Relaxed structures: Cs4RhO4

Films of Cs4RhO4 with (100) faces were cut to different thicknesses. Each has the bulk's composition, and bare surfaces. Indices refer to the conventional cell of the ordered crystal (I4/m). The in-plane lattice was held at the bulk's, and all atoms relaxed.

Cs4RhO4 (I4/m), spin-polarized, not the ground state, relaxed in r2SCAN+D3(BJ):
{"group": "I4/m", "cell": {"a": 8.635, "c": 5.827}, "sites": [["Cs", "8h", 0.1038, 0.2963, 0.5], ["O", "8h", 0.0669, 0.2117, 0], ["Rh", "2a", 0, 0, 0]]}

The (100) surface of Cs4RhO4 (I4/m), 4.3 Å film, spin-polarized, not the ground state, relaxed in HSE06:
9
Lattice="5.8821 0 0 0 8.7366 0 0 0 16.657" pbc="T T F"
Cs 0 3.455 6.403
O 2.941 4.872 6.506
Cs 2.941 7.493 6.599
O 2.941 2.539 7.795
Rh 2.941 4.368 8.329
O 2.941 6.197 8.862
Cs 2.941 1.244 10.058
O 2.941 3.864 10.151
Cs 0 5.282 10.254

The (100) surface of Cs4RhO4 (I4/m), 4.3 Å film, spin-polarized, not the ground state, relaxed in PBEsol:
9
Lattice="5.7933 0 0 0 8.6105 0 0 0 16.657" pbc="T T F"
Cs 0 3.419 6.436
O 2.897 4.817 6.497
Cs 2.897 7.421 6.621
O 2.897 2.469 7.782
Rh 2.897 4.305 8.329
O 2.897 6.142 8.875
Cs 2.897 1.19 10.036
O 2.897 3.794 10.16
Cs 0 5.192 10.221

The (100) surface of Cs4RhO4 (I4/m), 4.3 Å film, spin-polarized, not the ground state, relaxed in r2SCAN:
9
Lattice="5.8585 0 0 0 8.7088 0 0 0 16.657" pbc="T T F"
Cs 0 3.473 6.404
O 2.929 4.889 6.499
Cs 2.929 7.535 6.63
O 2.929 2.515 7.76
Rh 2.929 4.354 8.329
O 2.929 6.194 8.897
Cs 2.929 1.174 10.028
O 2.929 3.819 10.158
Cs 0 5.236 10.253

The (100) surface of Cs4RhO4 (I4/m), 4.3 Å film, spin-polarized, not the ground state, relaxed in r2SCAN+D3(BJ):
9
Lattice="5.8234 0 0 0 8.6358 0 0 0 16.657" pbc="T T F"
Cs 0 3.434 6.402
O 2.912 4.854 6.5
Cs 2.912 7.505 6.628
O 2.912 2.478 7.759
Rh 2.912 4.318 8.329
O 2.912 6.158 8.898
Cs 2.912 1.131 10.029
O 2.912 3.782 10.157
Cs 0 5.202 10.255

The (100) surface of Cs4RhO4 (I4/m), 8.6 Å film, spin-polarized, not the ground state, relaxed in HSE06:
18
Lattice="5.8821 0 0 0 8.7366 0 0 0 20.9623" pbc="T T F"
O 2.941 4.951 6.446
Cs 2.941 7.53 6.432
Cs 0 3.456 6.468
O 2.941 2.635 7.707
Rh 2.941 4.425 8.262
O 2.941 6.298 8.785
Cs 0 6.92 9.355
Cs 2.941 1.08 9.99
O 2.941 3.901 10.082
O 0 0.467 10.88
Cs 0 3.289 10.972
Cs 2.941 6.185 11.607
O 0 6.807 12.177
Rh 0 8.68 12.7
O 0 1.734 13.255
Cs 2.941 0.912 14.494
Cs 0 5.574 14.531
O 0 8.154 14.516

The (100) surface of Cs4RhO4 (I4/m), 8.6 Å film, spin-polarized, not the ground state, relaxed in PBEsol:
18
Lattice="5.7933 0 0 0 8.6105 0 0 0 20.9623" pbc="T T F"
O 2.897 4.902 6.498
Cs 2.897 7.472 6.502
Cs 0 3.402 6.574
O 2.897 2.567 7.763
Rh 2.897 4.371 8.322
O 2.897 6.249 8.849
Cs 0 6.791 9.333
Cs 2.897 1.048 10.031
O 2.897 3.843 10.153
O 0 0.462 10.809
Cs 0 3.257 10.931
Cs 2.897 6.125 11.63
O 0 6.667 12.113
Rh 0 8.544 12.64
O 0 1.738 13.199
Cs 2.897 0.903 14.388
Cs 0 5.443 14.46
O 0 8.014 14.464

The (100) surface of Cs4RhO4 (I4/m), 8.6 Å film, spin-polarized, not the ground state, relaxed in r2SCAN:
18
Lattice="5.8585 0 0 0 8.7088 0 0 0 20.9623" pbc="T T F"
Cs 0 3.448 6.517
O 2.929 4.975 6.47
Cs 2.929 7.591 6.48
O 2.929 2.619 7.723
Rh 2.929 4.427 8.294
O 2.929 6.308 8.835
Cs 0 6.879 9.304
Cs 2.929 1.047 10.028
O 2.929 3.888 10.126
O 0 0.466 10.836
Cs 0 3.307 10.934
Cs 2.929 6.184 11.658
O 0 6.755 12.128
Rh 0 8.636 12.668
O 0 1.735 13.239
Cs 2.929 0.906 14.445
Cs 0 5.472 14.482
O 0 8.088 14.492

The (100) surface of Cs4RhO4 (I4/m), 8.6 Å film, spin-polarized, not the ground state, relaxed in r2SCAN+D3(BJ):
18
Lattice="5.8234 0 0 0 8.6358 0 0 0 20.9623" pbc="T T F"
Cs 0 3.42 6.513
O 2.912 4.955 6.474
Cs 2.912 7.582 6.5
O 2.912 2.589 7.715
Rh 2.912 4.396 8.294
O 2.912 6.273 8.844
Cs 0 6.826 9.291
Cs 2.912 1.023 10.033
O 2.912 3.852 10.123
O 0 0.466 10.84
Cs 0 3.295 10.929
Cs 2.912 6.127 11.671
O 0 6.681 12.118
Rh 0 8.558 12.668
O 0 1.729 13.247
Cs 2.912 0.898 14.449
Cs 0 5.372 14.463
O 0 7.999 14.488

The (100) surface of Cs4RhO4 (I4/m), 12.9 Å film, spin-polarized, not the ground state, relaxed in HSE06:
27
Lattice="5.8821 0 0 0 8.7366 0 0 0 25.2675" pbc="T T F"
Cs 0 3.497 6.413
O 2.941 4.97 6.416
Cs 2.941 7.537 6.388
O 2.941 2.658 7.67
Rh 2.941 4.446 8.237
O 2.941 6.313 8.753
Cs 0 6.994 9.299
Cs 2.941 1.046 9.889
O 2.941 3.91 10.057
O 0 0.55 10.819
Cs 0 3.339 10.799
Cs 2.941 6.222 11.645
O 0 6.912 12.081
Rh 0 0 12.634
O 0 1.824 13.187
Cs 2.941 2.515 13.622
O 0 8.186 14.448
Cs 0 5.398 14.469
O 2.941 4.827 15.211
Cs 2.941 7.691 15.379
Cs 0 1.742 15.969
O 2.941 2.423 16.515
Rh 2.941 4.291 17.031
O 2.941 6.079 17.598
Cs 2.941 1.199 18.88
O 2.941 3.767 18.851
Cs 0 5.24 18.855

The (100) surface of Cs4RhO4 (I4/m), 12.9 Å film, spin-polarized, not the ground state, relaxed in PBEsol:
27
Lattice="5.7933 0 0 0 8.6105 0 0 0 25.2675" pbc="T T F"
O 2.897 4.918 6.525
Cs 2.897 7.475 6.52
Cs 0 3.457 6.561
O 2.897 2.585 7.772
Rh 2.897 4.384 8.351
O 2.897 6.254 8.879
Cs 0 6.866 9.341
Cs 2.897 0.988 9.962
O 2.897 3.832 10.182
O 0 0.55 10.81
Cs 0 3.316 10.805
Cs 2.897 6.134 11.741
O 0 6.775 12.081
Rh 0 0 12.634
O 0 1.835 13.186
Cs 2.897 2.477 13.526
Cs 0 5.295 14.462
O 0 8.06 14.458
O 2.897 4.778 15.085
Cs 2.897 7.623 15.305
Cs 0 1.745 15.926
O 2.897 2.357 16.388
Rh 2.897 4.227 16.916
O 2.897 6.025 17.495
Cs 2.897 1.136 18.747
O 2.897 3.692 18.742
Cs 0 5.154 18.706

The (100) surface of Cs4RhO4 (I4/m), 12.9 Å film, spin-polarized, not the ground state, relaxed in r2SCAN:
27
Lattice="5.8585 0 0 0 8.7088 0 0 0 25.2675" pbc="T T F"
Cs 0 3.469 6.493
O 2.929 4.972 6.474
Cs 2.929 7.569 6.465
O 2.929 2.622 7.714
Rh 2.929 4.425 8.303
O 2.929 6.299 8.84
Cs 0 6.944 9.294
Cs 2.929 0.975 9.934
O 2.929 3.868 10.135
O 0 0.552 10.805
Cs 0 3.362 10.784
Cs 2.929 6.186 11.748
O 0 6.869 12.079
Rh 0 0 12.634
O 0 1.84 13.189
Cs 2.929 2.522 13.52
Cs 0 5.347 14.484
O 0 8.157 14.462
O 2.929 4.841 15.133
Cs 2.929 7.733 15.333
Cs 0 1.765 15.973
O 2.929 2.41 16.427
Rh 2.929 4.284 16.965
O 2.929 6.087 17.553
Cs 2.929 1.14 18.803
O 2.929 3.737 18.793
Cs 0 5.24 18.774

The (100) surface of Cs4RhO4 (I4/m), 12.9 Å film, spin-polarized, not the ground state, relaxed in r2SCAN+D3(BJ):
27
Lattice="5.8234 0 0 0 8.6358 0 0 0 25.2675" pbc="T T F"
Cs 0 3.428 6.512
O 2.912 4.948 6.491
Cs 2.912 7.554 6.491
O 2.912 2.591 7.721
Rh 2.912 4.394 8.316
O 2.912 6.264 8.86
Cs 0 6.899 9.285
Cs 2.912 0.955 9.95
O 2.912 3.833 10.145
O 0 0.563 10.811
Cs 0 3.365 10.799
Cs 2.912 6.135 11.768
O 0 6.801 12.067
Rh 0 0 12.634
O 0 1.835 13.2
Cs 2.912 2.501 13.499
Cs 0 5.27 14.468
O 0 8.073 14.457
O 2.912 4.803 15.123
Cs 2.912 7.681 15.317
Cs 0 1.737 15.983
O 2.912 2.372 16.407
Rh 2.912 4.242 16.952
O 2.912 6.045 17.547
Cs 2.912 1.082 18.776
O 2.912 3.687 18.777
Cs 0 5.207 18.755

The (100) surface of Cs4RhO4 (I4/m), 17.2 Å film, spin-polarized, not the ground state, relaxed in HSE06:
36
Lattice="5.8821 0 0 0 8.7366 0 0 0 29.5728" pbc="T T F"
Cs 2.941 7.534 6.344
Cs 0 3.487 6.376
O 2.941 4.964 6.374
O 2.941 2.655 7.633
Rh 2.941 4.444 8.195
O 2.941 6.313 8.707
Cs 0 7.013 9.264
Cs 2.941 1.05 9.859
O 2.941 3.913 10.017
Cs 0 3.337 10.75
O 0 0.563 10.79
Cs 2.941 6.231 11.583
O 0 6.928 12.039
Rh 0 0.014 12.607
O 0 1.832 13.158
Cs 2.941 2.585 13.57
Cs 0 5.353 14.356
O 0 8.187 14.421
O 2.941 4.918 15.152
Cs 2.941 7.752 15.216
Cs 0 1.783 16.003
O 2.941 2.536 16.415
Rh 2.941 4.355 16.965
O 2.941 6.177 17.534
Cs 0 6.874 17.99
Cs 2.941 1.032 18.823
O 2.941 3.805 18.783
O 0 0.456 19.556
Cs 0 3.318 19.714
Cs 2.941 6.092 20.309
O 0 6.792 20.866
Rh 0 8.661 21.378
O 0 1.713 21.939
Cs 2.941 0.881 23.197
Cs 0 5.571 23.228
O 0 8.141 23.198

The (100) surface of Cs4RhO4 (I4/m), 17.2 Å film, spin-polarized, not the ground state, relaxed in PBEsol:
36
Lattice="5.7933 0 0 0 8.6105 0 0 0 29.5728" pbc="T T F"
O 2.897 4.919 6.53
Cs 2.897 7.479 6.523
Cs 0 3.445 6.573
O 2.897 2.588 7.783
Rh 2.897 4.389 8.356
O 2.897 6.261 8.879
Cs 0 6.89 9.351
Cs 2.897 1 9.981
O 2.897 3.842 10.189
O 0 0.565 10.837
Cs 0 3.314 10.816
Cs 2.897 6.15 11.726
O 0 6.788 12.084
Rh 0 0.008 12.662
O 0 1.836 13.22
Cs 2.897 2.546 13.537
Cs 0 5.217 14.372
O 0 8.041 14.484
O 2.897 4.874 15.089
Cs 2.897 7.699 15.201
Cs 0 1.759 16.036
O 2.897 2.47 16.353
Rh 2.897 4.298 16.911
O 2.897 6.127 17.489
Cs 0 6.766 17.847
O 2.897 3.74 18.735
Cs 2.897 0.991 18.757
O 0 0.463 19.384
Cs 0 3.306 19.591
Cs 2.897 6.025 20.222
O 0 6.655 20.694
Rh 0 8.527 21.216
O 0 1.717 21.789
Cs 2.897 0.86 23
Cs 0 5.437 23.05
O 0 7.997 23.043

The (100) surface of Cs4RhO4 (I4/m), 17.2 Å film, spin-polarized, not the ground state, relaxed in r2SCAN:
36
Lattice="5.8585 0 0 0 8.7088 0 0 0 29.5728" pbc="T T F"
Cs 2.929 7.565 6.443
Cs 0 3.465 6.475
O 2.929 4.965 6.453
O 2.929 2.618 7.7
Rh 2.929 4.423 8.283
O 2.929 6.298 8.815
Cs 0 6.958 9.283
Cs 2.929 0.978 9.928
O 2.929 3.869 10.116
O 0 0.558 10.81
Cs 0 3.349 10.764
Cs 2.929 6.194 11.709
O 0 6.874 12.06
Rh 0 0 12.64
O 0 1.833 13.199
Cs 2.929 2.578 13.51
Cs 0 5.26 14.365
O 0 8.132 14.466
O 2.929 4.931 15.107
Cs 2.929 7.803 15.208
Cs 0 1.776 16.063
O 2.929 2.522 16.373
Rh 2.929 4.354 16.933
O 2.929 6.189 17.513
Cs 0 6.869 17.864
Cs 2.929 1.006 18.809
O 2.929 3.796 18.763
O 0 0.485 19.457
Cs 0 3.376 19.645
Cs 2.929 6.105 20.29
O 0 6.765 20.758
Rh 0 8.64 21.29
O 0 1.737 21.873
Cs 2.929 0.889 23.098
Cs 0 5.498 23.13
O 0 8.098 23.12

The (100) surface of Cs4RhO4 (I4/m), 17.2 Å film, spin-polarized, not the ground state, relaxed in r2SCAN+D3(BJ):
36
Lattice="5.8234 0 0 0 8.6358 0 0 0 29.5728" pbc="T T F"
Cs 0 3.435 6.502
O 2.912 4.944 6.481
Cs 2.912 7.551 6.482
O 2.912 2.589 7.718
Rh 2.912 4.393 8.308
O 2.912 6.265 8.847
Cs 0 6.911 9.287
Cs 2.912 0.957 9.954
O 2.912 3.836 10.138
O 0 0.568 10.827
Cs 0 3.352 10.787
Cs 2.912 6.145 11.746
O 0 6.807 12.064
Rh 0 0.002 12.653
O 0 1.831 13.22
Cs 2.912 2.56 13.492
Cs 0 5.189 14.363
O 0 8.053 14.475
O 2.912 4.901 15.098
Cs 2.912 7.765 15.21
Cs 0 1.758 16.081
O 2.912 2.487 16.353
Rh 2.912 4.316 16.92
O 2.912 6.147 17.509
Cs 0 6.809 17.827
O 2.912 3.75 18.746
Cs 2.912 0.966 18.786
O 0 0.482 19.434
Cs 0 3.361 19.618
Cs 2.912 6.043 20.286
O 0 6.689 20.726
Rh 0 8.56 21.265
O 0 1.729 21.855
Cs 2.912 0.883 23.071
Cs 0 5.402 23.091
O 0 8.01 23.091
